Crystal record: Nb4GaGeC2 (P-6m2)

This crystal was derived from Nb4AlGeC2 (P-6m2) by replacing Al by Ga.

Our DFT code relaxed the cell in r2SCAN, with our DFT code's soft PAW datasets, plane waves to 500 eV, Gaussian smearing of 0.1 eV. A copy was also relaxed with PBEsol (our DFT code).

Computing times, on virtual CPUs of a shared AMD EPYC server
Method | k-points | One run
r2SCAN (our DFT code) | 14×14×3 | 49 s on 1 CPU
PBEsol (our DFT code) | 14×14×3 | 25 s on 1 CPU
rSCAN (GPAW) | 14×14×3 | not given
HSE06 (our DFT code) | 11×11×3 | 52 s on 6 CPUs
One run is the wall time to compute the 8-atom cell from scratch, at fixed geometry with those k-points, plus any analysis of its bands, orbitals and charges, which differs between methods.

The formation energy's elemental references include diamond-cubic C. The resistivity is only the part that phonons cause in a perfect, ordered crystal, by the Boltzmann equation with harmonic phonons and no thermal expansion. In tests, half of 74 compounds measured 1.1 to 2 times r2SCAN's value, or 1.2 to 2.1 times PBEsol's, in part from their defects. A quarter measured more, carbides often several times as much, and a few about a third less than was computed. The mean over directions is the inverse of the mean conductivity, and is near a polycrystal's value.

Property | Method and value
Formation energy (eV/atom) | r2SCAN gives −0.625, PBEsol gives −0.621
Volume per atom (Å³) | r2SCAN gives 14.41, PBEsol gives 14.12
Resistivity from phonons at 300 K (mean over directions), in μΩ cm | r2SCAN gives 25.7, PBEsol gives 21.4
Bulk modulus (GPa) | PBEsol gives 198

It has no band gap in r2SCAN, and the states at the Fermi level are mainly Nb d. It has none in HSE06 either.

At 0 K, r2SCAN finds no imaginary vibration in a supercell of 400 atoms.

The crystal is hexagonal (P-6m2). Its primitive cell in JSON:
{"lattice_angstrom": [[3.2043, 0.0, 0.0], [-1.6021, 2.775, 0.0], [0.0, 0.0, 12.9634]], "species": ["C", "C", "Ga", "Ge", "Nb", "Nb", "Nb", "Nb"], "fractional": [[0.6667, 0.3333, 0.2544], [0.6667, 0.3333, 0.7456], [0.0, 0.0, 0.0], [0.3333, 0.6667, 0.5], [0.0, 0.0, 0.347], [0.0, 0.0, 0.653], [0.3333, 0.6667, 0.1637], [0.3333, 0.6667, 0.8363]]}